Relaxed structures: PtPdGe2

Films of PtPdGe2 with (100) faces were cut to different thicknesses. Each has the bulk's composition, and bare surfaces. Indices refer to the conventional cell of the ordered crystal (Pmn21). The in-plane lattice was held at the bulk's, and all atoms relaxed.

The (100) surface of PtPdGe2 (Pmn21), 3.7 Å film, relaxed in PBEsol:
8
Lattice="5.7154 0 0 0 6.1353 0 0 0 14.8262" pbc="T T F"
Ge 2.855 3.069 6.026
Ge 0.003 6.134 6.026
Pd 1.429 1.534 7.414
Pt 4.287 1.534 7.409
Pt 1.429 4.601 7.417
Pd 4.287 4.602 7.412
Ge 2.861 0.001 8.8
Ge 5.712 3.066 8.8
